Relaxed structures: PbZnS2

In PbZnS2 at 1 GPa, every Zn atom was replaced by Cd or Hg. Each began in the structure of PbZnS2, and the atoms and the lattice relaxed at 1 GPa within its symmetry.

PbZnS2 (Pmn21), at 1 GPa, relaxed in r2SCAN:
{"group": "Pmn2_1", "cell": {"a": 3.917, "b": 11.474, "c": 4.491}, "sites": [["Pb", "2a", 0, 0.8756, 0.2548], ["S", "2a", 0, 0.1082, 0.1984], ["S", "2a", 0, 0.388, 0.6165], ["Zn", "2a", 0, 0.5419, 0.9303]]}

PbZnS2 (Pmn21), at 1 GPa, relaxed in PBEsol:
{"group": "Pmn2_1", "cell": {"a": 3.894, "b": 11.277, "c": 4.337}, "sites": [["Pb", "2a", 0, 0.8738, 0.235], ["S", "2a", 0, 0.1106, 0.2171], ["S", "2a", 0, 0.3818, 0.6126], ["Zn", "2a", 0, 0.5389, 0.9353]]}

PbZnS2 (Pmn21), at 1 GPa, relaxed in HSE06:
{"group": "Pmn2_1", "cell": {"a": 3.928, "b": 11.673, "c": 4.521}, "sites": [["Pb", "2a", 0, 0.8788, 0.257], ["S", "2a", 0, 0.1059, 0.192], ["S", "2a", 0, 0.3896, 0.6185], ["Zn", "2a", 0, 0.5415, 0.9324]]}

PbZnS2 (Pmn21), at 1 GPa, relaxed in LC-ωPBE:
{"group": "Pmn2_1", "cell": {"a": 3.867, "b": 11.475, "c": 4.588}, "sites": [["Pb", "2a", 0, 0.8767, 0.2699], ["S", "2a", 0, 0.1032, 0.1834], ["S", "2a", 0, 0.3923, 0.617], ["Zn", "2a", 0, 0.5419, 0.9297]]}

PbCdS2 (Pmn21), at 1 GPa, relaxed in r2SCAN:
{"group": "Pmn2_1", "cell": {"a": 3.936, "b": 12.115, "c": 3.936}, "sites": [["Cd", "2a", 0, 0.5968, 0.4995], ["Pb", "2a", 0, 0.8637, 0.5005], ["S", "2a", 0, 0.0847, 0.5004], ["S", "2a", 0, 0.383, 0.4997]]}

PbCdS2 (Pmn21), at 1 GPa, relaxed in PBEsol:
{"group": "Pmn2_1", "cell": {"a": 3.897, "b": 11.859, "c": 3.897}, "sites": [["Cd", "2a", 0, 0.597, 0.501], ["Pb", "2a", 0, 0.8604, 0.4991], ["S", "2a", 0, 0.086, 0.4992], ["S", "2a", 0, 0.3806, 0.5007]]}

PbHgS2 (Pmn21), at 1 GPa, relaxed in r2SCAN:
{"group": "Pmn2_1", "cell": {"a": 4.157, "b": 11.775, "c": 4.364}, "sites": [["Hg", "2a", 0, 0.5551, 0.868], ["Pb", "2a", 0, 0.8769, 0.2942], ["S", "2a", 0, 0.102, 0.2393], ["S", "2a", 0, 0.3652, 0.5984]]}

PbHgS2 (Pmn21), at 1 GPa, relaxed in PBEsol:
{"group": "Pmn2_1", "cell": {"a": 4.105, "b": 11.49, "c": 4.231}, "sites": [["Hg", "2a", 0, 0.5528, 0.8502], ["Pb", "2a", 0, 0.8718, 0.2906], ["S", "2a", 0, 0.1034, 0.2799], ["S", "2a", 0, 0.3578, 0.5793]]}

PbHgS2 (Pmn21), at 1 GPa, relaxed in HSE06:
{"group": "Pmn2_1", "cell": {"a": 4.133, "b": 11.909, "c": 4.508}, "sites": [["Hg", "2a", 0, 0.5514, 0.8935], ["Pb", "2a", 0, 0.8818, 0.2857], ["S", "2a", 0, 0.1027, 0.2078], ["S", "2a", 0, 0.3698, 0.613]]}

PbHgS2 (Pmn21), at 1 GPa, relaxed in LC-ωPBE:
{"group": "Pmn2_1", "cell": {"a": 4.1, "b": 11.791, "c": 4.488}, "sites": [["Hg", "2a", 0, 0.5533, 0.8972], ["Pb", "2a", 0, 0.881, 0.2865], ["S", "2a", 0, 0.0997, 0.2004], ["S", "2a", 0, 0.3733, 0.6159]]}
